Relaxed structures: InAlSb2

One point defect at a time was put into InAlSb2: Sb-on-Al antisite; In vacancy. The perfect cell has 32 atoms. Its lattice was held, and the atoms relaxed.

InAlSb2 (P-4m2), relaxed in SOGGA11 (VASP):
{"group": "P-4m2", "cell": {"a": 4.513, "c": 6.36}, "sites": [["Al", "1d", 0, 0, 0.5], ["In", "1b", 0.5, 0.5, 0], ["Sb", "2g", 0, 0.5, 0.7296]]}

A neutral Sb-on-Al antisite in InAlSb2 (P-4m2), 32-atom cell, relaxed in SOGGA11 (VASP):
{"group": "I-42m", "cell": {"a": 12.764, "c": 12.719}, "sites": [["Al", "2b", 0, 0, 0.5], ["Al", "4c", 0, 0.5, 0], ["Al", "8i", 0.2435, 0.2435, 0.499], ["In", "16j", 0.002, 0.2536, 0.7493], ["Sb", "2a", 0, 0, 0], ["Sb", "8i", 0.1221, 0.1221, 0.6171], ["Sb", "8i", 0.1386, 0.1386, 0.1236], ["Sb", "16j", 0.124, 0.3746, 0.387]]}

A neutral In vacancy in InAlSb2 (P-4m2), 32-atom cell, spin-polarized, relaxed in PBEsol (VASP) (doubtful):
{"group": "I-42m", "cell": {"a": 12.691, "c": 12.646}, "sites": [["Al", "16j", 0.0046, 0.2432, 0.2443], ["In", "2b", 0, 0, 0.5], ["In", "4c", 0, 0.5, 0], ["In", "8i", 0.2409, 0.2409, 0.0062], ["Sb", "8i", 0.1014, 0.1014, 0.1138], ["Sb", "8i", 0.1276, 0.1276, 0.6331], ["Sb", "16j", 0.1266, 0.3725, 0.8655]]}

A neutral In vacancy in InAlSb2 (P-4m2), 32-atom cell, spin-polarized, relaxed in SOGGA11 (VASP) (doubtful):
{"group": "I-42m", "cell": {"a": 12.764, "c": 12.719}, "sites": [["Al", "16j", 0.0043, 0.2399, 0.2396], ["In", "2b", 0, 0, 0.5], ["In", "4c", 0, 0.5, 0], ["In", "8i", 0.2388, 0.2388, 0.0077], ["Sb", "8i", 0.0932, 0.0932, 0.1051], ["Sb", "8i", 0.1281, 0.1281, 0.6355], ["Sb", "16j", 0.127, 0.3709, 0.362]]}
